Relaxed structures: CaTaIr

Films of CaTaIr with (100) faces were cut to different thicknesses. Each has the bulk's composition, and bare surfaces. Indices refer to the conventional cell of the ordered crystal (P4/nmm). The in-plane lattice was held at the bulk's, and all atoms relaxed.

CaTaIr (P4/nmm), relaxed in PBEsol (Quantum ESPRESSO):
{"group": "P4/nmm", "origin": 2, "cell": {"a": 4.456, "c": 6.924}, "sites": [["Ca", "2c", 0.25, 0.25, 0.6379], ["Ir", "2c", 0.25, 0.25, 0.1785], ["Ta", "2a", 0.25, 0.75, 0]]}

The (100) surface of CaTaIr (P4/nmm), 4.5 Å film, relaxed in r2SCAN (VASP):
6
Lattice="4.4823 0 0 0 7.0228 0 0 0 15.2294" pbc="T T F"
Ca 0 3.99 6.078
Ta 2.241 0.72 6.783
Ir 2.241 5.462 7.549
Ir 0 1.561 7.68
Ta 0 6.303 8.446
Ca 2.241 3.033 9.151

The (100) surface of CaTaIr (P4/nmm), 4.5 Å film, relaxed in PBEsol (Quantum ESPRESSO):
6
Lattice="4.4561 0 0 0 6.9238 0 0 0 15.2294" pbc="T T F"
Ca 0 3.893 6.051
Ta 2.228 0.765 6.827
Ir 2.228 5.359 7.465
Ir 0 1.565 7.764
Ta 0 6.159 8.402
Ca 2.228 3.03 9.178

The (100) surface of CaTaIr (P4/nmm), 6.7 Å film, relaxed in r2SCAN (VASP):
9
Lattice="4.4823 0 0 0 7.0228 0 0 0 17.4587" pbc="T T F"
Ta 2.241 0.011 6.533
Ca 0 4.456 6.533
Ir 0 1.227 6.607
Ta 0 0.039 8.729
Ca 2.241 2.527 8.729
Ir 2.241 5.824 8.729
Ta 2.241 0.011 10.925
Ir 0 1.227 10.852
Ca 0 4.456 10.926

The (100) surface of CaTaIr (P4/nmm), 6.7 Å film, relaxed in PBEsol (Quantum ESPRESSO):
9
Lattice="4.4561 0 0 0 6.9238 0 0 0 17.4587" pbc="T T F"
Ta 2.228 0.015 6.538
Ir 0 1.224 6.618
Ca 0 4.39 6.557
Ta 0 0.036 8.729
Ca 2.228 2.473 8.729
Ir 2.228 5.73 8.729
Ir 0 1.224 10.841
Ta 2.228 0.015 10.921
Ca 0 4.39 10.902

The (100) surface of CaTaIr (P4/nmm), 8.9 Å film, relaxed in r2SCAN (VASP):
12
Lattice="4.4823 0 0 0 7.0228 0 0 0 19.6881" pbc="T T F"
Ta 2.241 0.197 6.52
Ca 0 4.554 6.546
Ir 0 1.388 6.698
Ir 2.241 5.847 8.615
Ta 0 0.072 8.735
Ca 2.241 2.591 8.754
Ca 0 4.431 10.934
Ta 2.241 6.951 10.953
Ir 0 1.176 11.073
Ir 2.241 5.635 12.99
Ca 2.241 2.469 13.142
Ta 0 6.826 13.168

The (100) surface of CaTaIr (P4/nmm), 8.9 Å film, relaxed in PBEsol (Quantum ESPRESSO):
12
Lattice="4.4561 0 0 0 6.9238 0 0 0 19.6881" pbc="T T F"
Ta 2.228 0.225 6.532
Ca 0 4.511 6.564
Ir 0 1.409 6.723
Ir 2.228 5.765 8.614
Ta 0 0.08 8.742
Ca 2.228 2.557 8.761
Ca 0 4.367 10.927
Ta 2.228 6.844 10.946
Ir 0 1.159 11.074
Ir 2.228 5.515 12.966
Ca 2.228 2.413 13.124
Ta 0 6.698 13.156

The (100) surface of CaTaIr (P4/nmm), 11.1 Å film, relaxed in r2SCAN (VASP):
15
Lattice="4.4823 0 0 0 7.0228 0 0 0 21.9175" pbc="T T F"
Ta 2.241 0.067 6.526
Ca 0 4.48 6.506
Ir 0 1.27 6.657
Ca 2.241 2.541 8.716
Ir 2.241 5.774 8.666
Ta 0 7.006 8.713
Ir 0 1.209 10.959
Ca 0 4.449 10.959
Ta 2.241 6.961 10.959
Ca 2.241 2.541 13.202
Ta 0 7.006 13.204
Ir 2.241 5.774 13.252
Ir 0 1.27 15.26
Ta 2.241 0.067 15.391
Ca 0 4.48 15.412

The (100) surface of CaTaIr (P4/nmm), 11.1 Å film, relaxed in PBEsol (Quantum ESPRESSO):
15
Lattice="4.4561 0 0 0 6.9238 0 0 0 21.9175" pbc="T T F"
Ta 2.228 0.08 6.548
Ca 0 4.419 6.537
Ir 0 1.276 6.686
Ca 2.228 2.492 8.733
Ir 2.228 5.677 8.675
Ta 0 6.903 8.724
Ir 0 1.192 10.959
Ca 0 4.381 10.959
Ta 2.228 6.85 10.959
Ca 2.228 2.492 13.185
Ir 2.228 5.677 13.242
Ta 0 6.903 13.193
Ir 0 1.276 15.231
Ta 2.228 0.08 15.369
Ca 0 4.419 15.38
